Relaxed structures: Os

In pure Os, one Os atom in 36 was replaced by Co, Ag or Ir. All runs used one cell of 36 atoms, in which the atoms and the lattice relaxed.

Co substituting for Os in Os (P63/mmc), 1 in 36, relaxed in PBE:
{"group": "P-6m2", "cell": {"a": 8.244, "c": 8.678}, "sites": [["Co", "1a", 0, 0, 0], ["Os", "1b", 0, 0, 0.5], ["Os", "1c", "1/3", "2/3", 0], ["Os", "1d", "1/3", "2/3", 0.5], ["Os", "1e", "2/3", "1/3", 0], ["Os", "1f", "2/3", "1/3", 0.5], ["Os", "6l", 0.0003, 0.3329, 0], ["Os", "6m", 0.0009, 0.3333, 0.5], ["Os", "6n", 0.1099, 0.2198, 0.2488], ["Os", "6n", 0.1112, 0.5556, 0.2499], ["Os", "6n", 0.4442, 0.2221, 0.25]]}

Co substituting for Os in Os (P63/mmc), 1 in 36, relaxed in r2SCAN:
{"group": "P-6m2", "cell": {"a": 8.195, "c": 8.62}, "sites": [["Co", "1a", 0, 0, 0], ["Os", "1b", 0, 0, 0.5], ["Os", "1c", "1/3", "2/3", 0], ["Os", "1d", "1/3", "2/3", 0.5], ["Os", "1e", "2/3", "1/3", 0], ["Os", "1f", "2/3", "1/3", 0.5], ["Os", "6l", 0.0002, 0.3328, 0], ["Os", "6m", 0.001, 0.3333, 0.5], ["Os", "6n", 0.1099, 0.2197, 0.2487], ["Os", "6n", 0.1112, 0.5556, 0.2499], ["Os", "6n", 0.4442, 0.2221, 0.25]]}

Ag substituting for Os in Os (P63/mmc), 1 in 36, relaxed in PBE:
{"group": "P-6m2", "cell": {"a": 8.266, "c": 8.726}, "sites": [["Ag", "1a", 0, 0, 0], ["Os", "1b", 0, 0, 0.5], ["Os", "1c", "1/3", "2/3", 0], ["Os", "1d", "1/3", "2/3", 0.5], ["Os", "1e", "2/3", "1/3", 0], ["Os", "1f", "2/3", "1/3", 0.5], ["Os", "6l", 0.0005, 0.339, 0], ["Os", "6m", 0.0006, 0.3349, 0.5], ["Os", "6n", 0.1109, 0.5554, 0.2507], ["Os", "6n", 0.1121, 0.2242, 0.2558], ["Os", "6n", 0.4437, 0.2219, 0.2506]]}

Ir substituting for Os in Os (P63/mmc), 1 in 36, relaxed in PBE:
{"group": "P-6m2", "cell": {"a": 8.262, "c": 8.697}, "sites": [["Ir", "1a", 0, 0, 0], ["Os", "1b", 0, 0, 0.5], ["Os", "1c", "1/3", "2/3", 0], ["Os", "1d", "1/3", "2/3", 0.5], ["Os", "1e", "2/3", "1/3", 0], ["Os", "1f", "2/3", "1/3", 0.5], ["Os", "6l", 0.0005, 0.3345, 0], ["Os", "6m", 0.0005, 0.3336, 0.5], ["Os", "6n", 0.1109, 0.5555, 0.2502], ["Os", "6n", 0.1113, 0.2226, 0.2509], ["Os", "6n", 0.4446, 0.2223, 0.2501]]}

Ir substituting for Os in Os (P63/mmc), 1 in 36, relaxed in r2SCAN:
{"group": "P-6m2", "cell": {"a": 8.213, "c": 8.64}, "sites": [["Ir", "1a", 0, 0, 0], ["Os", "1b", 0, 0, 0.5], ["Os", "1c", "1/3", "2/3", 0], ["Os", "1d", "1/3", "2/3", 0.5], ["Os", "1e", "2/3", "1/3", 0], ["Os", "1f", "2/3", "1/3", 0.5], ["Os", "6l", 0.0005, 0.3345, 0], ["Os", "6m", 0.0005, 0.3336, 0.5], ["Os", "6n", 0.1109, 0.5555, 0.2502], ["Os", "6n", 0.1113, 0.2226, 0.2509], ["Os", "6n", 0.4446, 0.2223, 0.2501]]}
